Crystal record: PtPdSb4 (Fd-3m)

PtPdSb4 was modelled from PtPdSn4 (P4/mmm) by replacing Sn by Sb, then rearranging the Pd and Pt atoms into a pattern of space group Fd-3m.

Method
Structure relaxed by r2SCAN in the program VASP. Relaxed separately: PBEsol (VASP) and the machine-learned potential PET-MAD-S 1.6.

Computing times, on virtual CPUs of a shared Intel Xeon server
Method | k-points | One run
r2SCAN (VASP) | 5×5×5 | not given
r2SCAN (GPAW) | 5×5×5 | 1.7 h on 8 CPUs
PBEsol (VASP) | 5×5×5 | not given
OFR2 (VASP) | 5×5×5 | not given
PET-MAD-S 1.6 | n/a | under 1 s on 1 CPU
PBEsol+DMFT (w2dynamics) | 4×4×4 | not given
One run is the wall time to compute the 24-atom cell from scratch, at fixed geometry with those k-points, plus any analysis of its bands, orbitals and charges, which differs between methods. DMFT's k-points and times are for primitive cells, which can have fewer atoms, and one run covers its bands and all the iterations of its loop.

The density of states is a broadened average over interpolated bands, and can be 20% or more from the value at the Fermi level itself. The k-mesh alone can make changes of about 3% in the density of states, so its trend here is hardly resolved.

Properties
Formation energy (eV/atom): r2SCAN gives −0.239, PBEsol gives −0.297, PET-MAD-S 1.6 gives −0.146
Volume per atom (Å³): r2SCAN gives 23.88, PBEsol gives 23.33, PET-MAD-S 1.6 gives 24.18
Density of states within 0.4 eV of E_F (states/eV per atom): r2SCAN gives 0.33, PBEsol gives 0.34

It has no band gap in r2SCAN. Dynamical mean-field theory (PBEsol+DMFT in w2dynamics; U = 5.1 eV and J = 0.7 eV on Pd d; a static U of 2 eV on Sb p) describes the paramagnet at 600 K. Such results depend on U and J, and some true Mott insulators stay metals. The paramagnet is a Fermi liquid. It has a mass enhancement of 1.0 and no large unscreened d moment.

Stability
At 0 K, PET-MAD-S 1.6 finds almost no stiffness against one strain.

Structure
{"space_group": "Fd-3m (No. 227, origin choice 1)", "abc_angstrom": [13.186, 13.186, 13.186], "angles": [90, 90, 90], "sites": [["Pd", "16c", 0.125, 0.125, 0.125], ["Pt", "16d", 0.125, 0.125, 0.625], ["Sb", "48f", 0, 0, 0.2496], ["Sb", "8a", 0, 0, 0], ["Sb", "8b", 0, 0, 0.5]]}